Relaxed structures: ZnSe

Hydrostatic pressure was applied to ZnSe. The atoms and the lattice relaxed at each pressure.

ZnSe (P63mc), at 1 GPa, relaxed in LDA (Quantum ESPRESSO):
{"group": "P6_3mc", "cell": {"a": 3.909, "c": 6.432}, "sites": [["Se", "2b", "1/3", "2/3", 0.3743], ["Zn", "2b", "1/3", "2/3", 0.0007]]}

ZnSe (P63mc), at 2 GPa, relaxed in LDA (Quantum ESPRESSO):
{"group": "P6_3mc", "cell": {"a": 3.893, "c": 6.408}, "sites": [["Se", "2b", "1/3", "2/3", 0.3742], ["Zn", "2b", "1/3", "2/3", 0.0008]]}

ZnSe (P63mc), at 3 GPa, relaxed in PBEsol (VASP):
{"group": "P6_3mc", "cell": {"a": 3.923, "c": 6.455}, "sites": [["Se", "2b", "1/3", "2/3", 0.3742], ["Zn", "2b", "1/3", "2/3", 0.0008]]}

ZnSe (P63mc), at 3 GPa, relaxed in LDA (Quantum ESPRESSO):
{"group": "P6_3mc", "cell": {"a": 3.877, "c": 6.385}, "sites": [["Se", "2b", "1/3", "2/3", 0.3741], ["Zn", "2b", "1/3", "2/3", 0.0009]]}

ZnSe (P63mc), at 4 GPa, relaxed in PBEsol (VASP):
{"group": "P6_3mc", "cell": {"a": 3.906, "c": 6.43}, "sites": [["Se", "2b", "1/3", "2/3", 0.3741], ["Zn", "2b", "1/3", "2/3", 0.0009]]}

ZnSe (P63mc), at 4 GPa, relaxed in LDA (Quantum ESPRESSO):
{"group": "P6_3mc", "cell": {"a": 3.861, "c": 6.362}, "sites": [["Se", "2b", "1/3", "2/3", 0.374], ["Zn", "2b", "1/3", "2/3", 0.001]]}
